Relaxed structures: InGaSb2

Shear strain was applied to InGaSb2 between [1-100] and [0001]. The strain is the decrease of the right angle between them, in hundredths of a radian. Indices refer to the conventional cell of the ordered crystal (P3m1). Only the atoms relaxed in the strained cells.

InGaSb2 (P3m1), relaxed in PBEsol (VASP):
{"group": "P3m1", "cell": {"a": 4.456, "c": 14.698}, "sites": [["Ga", "1b", "1/3", "2/3", 0.2506], ["Ga", "1c", "2/3", "1/3", 0.0133], ["In", "1b", "1/3", "2/3", 0.7608], ["In", "1c", "2/3", "1/3", 0.4983], ["Sb", "1b", "1/3", "2/3", 0.0688], ["Sb", "1b", "1/3", "2/3", 0.5697], ["Sb", "1c", "2/3", "1/3", 0.3064], ["Sb", "1c", "2/3", "1/3", 0.8322]]}

InGaSb2 (P3m1), relaxed in r2SCAN (GPAW):
{"group": "P3m1", "cell": {"a": 4.465, "c": 14.777}, "sites": [["Ga", "1b", "1/3", "2/3", 0.2502], ["Ga", "1c", "2/3", "1/3", 0.0119], ["In", "1b", "1/3", "2/3", 0.7608], ["In", "1c", "2/3", "1/3", 0.499], ["Sb", "1b", "1/3", "2/3", 0.0692], ["Sb", "1b", "1/3", "2/3", 0.5699], ["Sb", "1c", "2/3", "1/3", 0.3072], ["Sb", "1c", "2/3", "1/3", 0.8317]]}

InGaSb2 (P3m1), +1.8% shear strain between [1-100] and [0001], relaxed in PBEsol (VASP):
{"group": "Cm", "cell": {"a": 7.718, "b": 4.456, "c": 14.698, "beta": 91.03}, "sites": [["Ga", "2a", 0.1663, 0.5, 0.7494], ["Ga", "2a", 0.335, 0, 0.9868], ["In", "2a", 0.1682, 0.5, 0.2392], ["In", "2a", 0.3336, 0, 0.5017], ["Sb", "2a", 0.1651, 0.5, 0.4303], ["Sb", "2a", 0.1671, 0.5, 0.9312], ["Sb", "2a", 0.3317, 0, 0.6936], ["Sb", "2a", 0.333, 0, 0.1678]]}

InGaSb2 (P3m1), +3.6% shear strain between [1-100] and [0001], relaxed in PBEsol (VASP):
{"group": "Cm", "cell": {"a": 7.719, "b": 4.456, "c": 14.7, "beta": 92.06}, "sites": [["Ga", "2a", 0.1656, 0.5, 0.7494], ["Ga", "2a", 0.3366, 0, 0.9868], ["In", "2a", 0.1699, 0.5, 0.2392], ["In", "2a", 0.334, 0, 0.5017], ["Sb", "2a", 0.1637, 0.5, 0.4302], ["Sb", "2a", 0.1676, 0.5, 0.9312], ["Sb", "2a", 0.3297, 0, 0.6936], ["Sb", "2a", 0.3329, 0, 0.1678]]}

InGaSb2 (P3m1), +5.4% shear strain between [1-100] and [0001], relaxed in PBEsol (VASP):
{"group": "Cm", "cell": {"a": 7.721, "b": 4.456, "c": 14.703, "beta": 93.09}, "sites": [["Ga", "2a", 0.1644, 0.5, 0.7494], ["Ga", "2a", 0.3383, 0, 0.9869], ["In", "2a", 0.1719, 0.5, 0.2393], ["In", "2a", 0.3346, 0, 0.5017], ["Sb", "2a", 0.1626, 0.5, 0.4302], ["Sb", "2a", 0.1681, 0.5, 0.9312], ["Sb", "2a", 0.3272, 0, 0.6935], ["Sb", "2a", 0.333, 0, 0.1678]]}

InGaSb2 (P3m1), +5.4% shear strain between [1-100] and [0001], relaxed in r2SCAN (GPAW):
{"group": "Cm", "cell": {"a": 7.737, "b": 4.465, "c": 14.782, "beta": 93.09}, "sites": [["Ga", "2a", 0.1649, 0.5, 0.7498], ["Ga", "2a", 0.337, 0, 0.9881], ["In", "2a", 0.1724, 0.5, 0.2393], ["In", "2a", 0.3344, 0, 0.501], ["Sb", "2a", 0.1627, 0.5, 0.4299], ["Sb", "2a", 0.1672, 0.5, 0.9309], ["Sb", "2a", 0.3279, 0, 0.6927], ["Sb", "2a", 0.3335, 0, 0.1683]]}
